Relaxed structures: TiAl2

Biaxial strain was applied to TiAl2 in the (001) plane. Positive strain is tensile. The atoms and the rest of the lattice relaxed, so that the only stress is the imposed one.

TiAl2 (Cmmm), -1.5% biaxial strain in the (001) plane, relaxed in PBEsol (VASP):
{"group": "Cmmm", "cell": {"a": 3.844, "b": 11.872, "c": 4.013}, "sites": [["Al", "2b", 0, 0.5, 0], ["Al", "2d", 0, 0, 0.5], ["Al", "4j", 0, 0.3277, 0.5], ["Ti", "4i", 0, 0.157, 0]]}

TiAl2 (Cmmm), -0.75% biaxial strain in the (001) plane, relaxed in PBEsol (VASP):
{"group": "Cmmm", "cell": {"a": 3.873, "b": 11.963, "c": 3.992}, "sites": [["Al", "2b", 0, 0.5, 0], ["Al", "2d", 0, 0, 0.5], ["Al", "4j", 0, 0.3275, 0.5], ["Ti", "4i", 0, 0.1566, 0]]}

TiAl2 (Cmmm), +0.75% biaxial strain in the (001) plane, relaxed in PBEsol (VASP):
{"group": "Cmmm", "cell": {"a": 3.932, "b": 12.144, "c": 3.95}, "sites": [["Al", "2b", 0, 0.5, 0], ["Al", "2d", 0, 0, 0.5], ["Al", "4j", 0, 0.327, 0.5], ["Ti", "4i", 0, 0.1559, 0]]}

TiAl2 (Cmmm), +1.5% biaxial strain in the (001) plane, relaxed in PBEsol (VASP):
{"group": "Cmmm", "cell": {"a": 3.961, "b": 12.234, "c": 3.929}, "sites": [["Al", "2b", 0, 0.5, 0], ["Al", "2d", 0, 0, 0.5], ["Al", "4j", 0, 0.3267, 0.5], ["Ti", "4i", 0, 0.1556, 0]]}

TiAl2 (Cmmm), +1.5% biaxial strain in the (001) plane, other dimensions held, relaxed in PBEsol (VASP):
{"group": "Cmmm", "cell": {"a": 3.961, "b": 12.234, "c": 3.971}, "sites": [["Al", "2b", 0, 0.5, 0], ["Al", "2d", 0, 0, 0.5], ["Al", "4j", 0, 0.3267, 0.5], ["Ti", "4i", 0, 0.1557, 0]]}
